Crystal record: Pb2TiZrO6 (P4/mcc)

Pb2TiZrO6 was modelled from Sr2HfZrO6 (I4/m; itself made from SrZrO3 by substitution) by rearranging the Zr and Hf atoms into a pattern of space group P4/mcc, then replacing Hf by Ti, then replacing Sr by Pb.

The geometry is from PBEsol (our DFT code, 420 eV cutoff) under symmetry constraints. Single-point runs followed with the hybrid PBE0 (VASP) and PBE+U (VASP; U = 3 eV on Ti d). Values from the machine-learned potential SevenNet-l3i5 follow a separate relaxation.

Computing times, on virtual CPUs of a shared Intel Xeon (Granite Rapids) server
Method | k-points | One run
PBEsol (our DFT code) | 4×4×3 | 30 s on 1 CPU
PBE+U (VASP) | 4×4×3 | not given
r2SCAN (our DFT code) | 4×4×3 | 2.1 min on 2 CPUs
PBE0 (VASP) | 2×2×2 | not given
SevenNet-l3i5 | n/a | 1.2 s on 1 CPU
One run is the wall time to compute the 20-atom cell from scratch, at fixed geometry with those k-points, plus any analysis of its bands, orbitals and charges, which differs between methods.

A machine-learned potential finds that this structure, once disturbed, distorts and gains at least 37 meV per atom. Spin-orbit coupling is left out of the properties listed below, though the crystal holds Pb.

Tetragonal, P4/mcc (No. 124), with a = 5.637 Å, c = 8.182 Å
O 8m (0.199, 0.284, 0), 2c (1/2, 1/2, 1/4), 2a (0, 0, 1/4)
Pb 4f (0, 1/2, 1/4)
Zr 2d (1/2, 1/2, 0)
Ti 2b (0, 0, 0)

At 0 K, PBEsol finds it unstable, with imaginary vibration at the zone centre (down to 269i cm⁻¹).

Property | Method and value
Band gap (eV) | PBEsol gives 2.06, PBE0 gives 3.91, PBE+U gives 2.19
Formation energy (eV/atom) | PBEsol gives −2.427, SevenNet-l3i5 gives −2.336
Volume per atom (Å³) | PBEsol gives 13.00, SevenNet-l3i5 gives 13.58
Harmonic-mean electron mass (m_e) | PBE+U gives 0.293
Harmonic-mean hole mass (m_e) | PBEsol gives 0.46, PBE+U gives 0.49
Highest TO phonon at Γ (cm⁻¹) | PBEsol gives 812, SevenNet-l3i5 gives 781

In PBEsol the gap is nearly direct; the valence edge is mainly O p and Pb s; the conduction edge is mainly Ti d.

A sample of this composition has been made, with a cell that fits P4mm (Frantti et al., 2000).